Computed properties of VPd12 (Im-3)

The starting structure is a calculated one from the Alexandria database (agm005540102).

Method
Structure relaxed by r2SCAN in our DFT code. Relaxed separately: PBEsol (our DFT code), the machine-learned potential PET-OMAD-S and the hybrid HSE06 (our DFT code).

Computing times, on virtual CPUs of a shared AMD EPYC server
Method | k-points | One run
r2SCAN (our DFT code) | 6×6×6 | 59 s on 1 CPU
r2SCAN (VASP) | 6×6×6 | not given
PBEsol (our DFT code) | 6×6×6 | 31 s on 1 CPU
MS-B86bl (VASP) | 6×6×6 | not given
r2SCAN+SOC (our DFT code) | 6×6×6 | 38 s on 4 CPUs
HSE06 (our DFT code) | 6×6×6 | 54 s on 12 CPUs
PET-OMAD-S | n/a | under 1 s on 1 CPU
One run is the wall time to compute the 13-atom cell from scratch, at fixed geometry with those k-points, plus any analysis of its bands, orbitals and charges, which differs between methods.

HSE06 tends to make a metal's bands too wide and its moments too large, so a GGA is often nearer to measurement. The density of states is a broadened average over interpolated bands, and can be 20% or more from the value at the Fermi level itself. The k-mesh alone can make changes of about 3% in the density of states, so its trend here is hardly resolved.

Structure
The crystal is cubic (Im-3). Its primitive cell in POSCAR format:
VPd12
1.0
-3.669 3.669 3.669
3.669 -3.669 3.669
3.669 3.669 -3.669
V Pd
1 12
Direct
0 0 0
0.1828 0.6933 0.8761
0.8172 0.3067 0.1239
0.8172 0.6933 0.5105
0.1828 0.3067 0.4895
0.3067 0.1239 0.8172
0.6933 0.8761 0.1828
0.3067 0.4895 0.1828
0.6933 0.5105 0.8172
0.4895 0.1828 0.3067
0.5105 0.8172 0.6933
0.1239 0.8172 0.3067
0.8761 0.1828 0.6933

Properties
Method | Formation energy (eV/atom) | Bulk modulus (GPa) | Density of states within 0.4 eV of E_F (states/eV per atom) | Shear modulus (GPa)
r2SCAN | −0.053 | n/a | 1.19 | n/a
PBEsol | −0.039 | 190 | 1.23 | 58
PET-OMAD-S | −0.049 | 176 | n/a | 53
HSE06 | −0.093 | 162 | 0.82 | 47

Stability
At 0 K, PBEsol finds no imaginary vibration at the zone centre.